Relaxed structures: BaIr4Ge6

One point defect at a time was put into BaIr4Ge6: Ge vacancy (site 1 of 2); Ge vacancy (site 2 of 2); Ir vacancy. The perfect cell has 33 atoms. Its lattice was held, and the atoms relaxed.

BaIr4Ge6 (I-42m), relaxed in PBEsol:
{"group": "I-42m", "cell": {"a": 6.71, "c": 8.957}, "sites": [["Ba", "2a", 0, 0, 0], ["Ge", "4c", 0, 0.5, 0], ["Ge", "8i", 0.1757, 0.1757, 0.3064], ["Ir", "8i", 0.1739, 0.1739, 0.5898]]}

A neutral Ge vacancy (site 1 of 2) in BaIr4Ge6 (I-42m), 33-atom cell, relaxed in r2SCAN:
{"group": "I222", "cell": {"a": 6.752, "b": 6.752, "c": 26.925}, "sites": [["Ba", "2a", 0, 0, 0], ["Ba", "4i", 0, 0, 0.3389], ["Ge", "2d", 0, 0.5, 0], ["Ge", "4j", 0, 0.5, 0.1666], ["Ge", "4j", 0, 0.5, 0.3327], ["Ge", "8k", 0.1676, 0.1652, 0.7686], ["Ge", "8k", 0.17, 0.2115, 0.4394], ["Ge", "8k", 0.1803, 0.1881, 0.1009], ["Ir", "8k", 0.1633, 0.159, 0.8638], ["Ir", "8k", 0.1708, 0.1461, 0.534], ["Ir", "8k", 0.181, 0.1834, 0.1964]]}

A neutral Ge vacancy (site 1 of 2) in BaIr4Ge6 (I-42m), 33-atom cell, relaxed in PBEsol:
{"group": "I222", "cell": {"a": 6.71, "b": 6.71, "c": 26.87}, "sites": [["Ba", "2a", 0, 0, 0], ["Ba", "4i", 0, 0, 0.339], ["Ge", "2d", 0, 0.5, 0], ["Ge", "4j", 0, 0.5, 0.1662], ["Ge", "4j", 0, 0.5, 0.3327], ["Ge", "8k", 0.1675, 0.1661, 0.7682], ["Ge", "8k", 0.172, 0.2123, 0.439], ["Ge", "8k", 0.182, 0.187, 0.1006], ["Ir", "8k", 0.1624, 0.1599, 0.8634], ["Ir", "8k", 0.1696, 0.1469, 0.5335], ["Ir", "8k", 0.1813, 0.1828, 0.1961]]}

A neutral Ge vacancy (site 2 of 2) in BaIr4Ge6 (I-42m), 33-atom cell, relaxed in r2SCAN:
{"group": "I222", "cell": {"a": 6.752, "b": 6.752, "c": 26.925}, "sites": [["Ba", "2b", 0, 0.5, 0.5], ["Ba", "4j", 0, 0.5, 0.1611], ["Ge", "2c", 0, 0, 0.5], ["Ge", "4i", 0, 0, 0.1673], ["Ge", "4i", 0, 0, 0.3334], ["Ge", "8k", 0.1676, 0.3348, 0.7314], ["Ge", "8k", 0.1701, 0.2886, 0.0606], ["Ge", "8k", 0.1804, 0.3119, 0.3991], ["Ir", "8k", 0.1633, 0.341, 0.6362], ["Ir", "8k", 0.1707, 0.3539, 0.966], ["Ir", "8k", 0.181, 0.3166, 0.3036]]}

A neutral Ge vacancy (site 2 of 2) in BaIr4Ge6 (I-42m), 33-atom cell, relaxed in PBEsol:
{"group": "I222", "cell": {"a": 6.71, "b": 6.71, "c": 26.87}, "sites": [["Ba", "2b", 0, 0.5, 0.5], ["Ba", "4j", 0, 0.5, 0.161], ["Ge", "2c", 0, 0, 0.5], ["Ge", "4i", 0, 0, 0.1673], ["Ge", "4i", 0, 0, 0.3338], ["Ge", "8k", 0.1675, 0.3339, 0.7318], ["Ge", "8k", 0.172, 0.2876, 0.061], ["Ge", "8k", 0.182, 0.313, 0.3994], ["Ir", "8k", 0.1624, 0.3402, 0.6366], ["Ir", "8k", 0.1696, 0.3531, 0.9665], ["Ir", "8k", 0.1813, 0.3172, 0.3039]]}

A neutral Ir vacancy in BaIr4Ge6 (I-42m), 33-atom cell, relaxed in r2SCAN:
32
Lattice="0 6.7523 0 6.7523 0 0 3.3761 3.3761 -13.4624" pbc="T T T"
Ba 3.378 3.378 -13.453
Ge 6.767 3.396 -13.45
Ge 3.396 6.767 -13.45
Ir 7.929 5.597 -12.648
Ir 5.597 7.929 -12.648
Ge 5.462 5.462 -11.763
Ge 7.934 7.934 -11.734
Ge 8.759 4.522 -10.678
Ge 4.522 8.759 -10.678
Ir 8.991 8.991 -9.833
Ba 6.633 6.633 -9.051
Ge 6.838 3.274 -8.865
Ge 3.274 6.838 -8.865
Ir 4.61 2.264 -8.159
Ir 2.264 4.61 -8.159
Ge 2.185 2.185 -7.298
Ge 4.539 4.539 -7.226
Ge 7.966 5.61 -6.22
Ge 5.61 7.966 -6.22
Ir 5.581 5.581 -5.337
Ir 7.957 7.957 -5.3
Ba 3.377 3.377 -4.48
Ge 6.769 3.401 -4.501
Ge 3.401 6.769 -4.501
Ir 5.595 1.197 -3.683
Ir 1.197 5.595 -3.683
Ge 1.195 1.195 -2.765
Ge 5.588 5.588 -2.775
Ge 4.573 2.209 -1.733
Ge 2.209 4.573 -1.733
Ir 2.217 2.217 -0.829
Ir 4.568 4.568 -0.823

A neutral Ir vacancy in BaIr4Ge6 (I-42m), 33-atom cell, relaxed in PBEsol:
32
Lattice="0 6.7099 0 6.7099 0 0 3.355 3.355 -13.4349" pbc="T T T"
Ba 3.338 3.338 -13.363
Ge 6.705 3.351 -13.417
Ge 3.351 6.705 -13.417
Ir 7.782 5.593 -12.613
Ir 5.593 7.782 -12.613
Ge 7.916 7.916 -11.686
Ge 5.362 5.362 -11.612
Ge 8.764 4.558 -10.642
Ge 4.558 8.764 -10.642
Ir 8.943 8.943 -9.793
Ge 6.699 3.38 -9.018
Ge 3.38 6.699 -9.018
Ba 6.679 6.679 -8.988
Ir 4.497 2.321 -8.119
Ir 2.321 4.497 -8.119
Ge 2.108 2.108 -7.281
Ge 4.656 4.656 -7.299
Ge 7.98 5.5 -6.234
Ge 5.5 7.98 -6.234
Ir 5.635 5.635 -5.295
Ir 7.816 7.816 -5.28
Ba 3.365 3.365 -4.612
Ge 6.72 3.372 -4.448
Ge 3.372 6.72 -4.448
Ir 5.493 1.241 -3.68
Ir 1.241 5.493 -3.68
Ge 1.125 1.125 -2.732
Ge 5.593 5.593 -2.74
Ge 4.457 2.236 -1.74
Ge 2.236 4.457 -1.74
Ir 2.124 2.124 -0.772
Ir 4.566 4.566 -0.789
